Tetragonal KLa2TaO6 from first principles

This crystal was modelled from KSc2TaO6 (P4mm; itself made from KLaAlTaO6 by substitution) by replacing Sc by La.

How was it computed?
The geometry is from PBE (VASP, 520 eV cutoff) under symmetry constraints. Single-point runs followed with the hybrid HSEsol (our DFT code). Values from the machine-learned potential MACE-MPA-0 and RPBE (our DFT code) follow a separate relaxation.

Computing times, on virtual CPUs of a shared Intel Xeon (Granite Rapids) server
Method | k-points | One run
PBE (VASP) | 7×7×4 | not given
RPBE (our DFT code) | 7×7×4 | 34 s on 1 CPU
HSEsol (our DFT code) | 4×4×2 | 5 min on 1 CPU
MACE-MPA-0 | n/a | under 1 s on 1 CPU
One run is the wall time to compute the 10-atom cell from scratch, at fixed geometry with those k-points, plus any analysis of its bands, orbitals and charges, which differs between methods.

A machine-learned potential finds that this structure, once disturbed, distorts and gains at least 39 meV per atom.

Where are the atoms?
The crystal is tetragonal (P4mm). Its primitive cell in POSCAR format:
KLa2TaO6
1.0
4.0985 0 0
0 4.0985 0
0 0 9.2983
O K La Ta
6 1 2 1
Direct
0 0.5 0.9864
0 0 0.2085
0.5 0 0.9864
0 0.5 0.5772
0.5 0 0.5772
0 0 0.7847
0.5 0.5 0.1899
0 0 0.4706
0.5 0.5 0.7286
0 0 0.9906

K has 8 O at 2.79 to 2.90 Å; Ta has 6 O at 1.91 to 2.05 Å.

What does the calculation predict?
Property | PBE | HSEsol | MACE-MPA-0 | RPBE
Band gap (eV) | 2.07 | 3.35 | n/a | 2.20
Formation energy (eV/atom) | −2.971 | n/a | −3.115 | −2.777
Volume per atom (Å³) | 15.62 | n/a | 15.66 | 16.05
Harmonic-mean electron mass (m_e) | 0.462 | n/a | n/a | 0.482

In PBE the gap is indirect; the valence edge is mainly O p; the conduction edge is mainly Ta d.

What is known of its stability?
At 0 K, MACE-MPA-0 finds it unstable, with imaginary vibration at the zone centre (down to 112i cm⁻¹).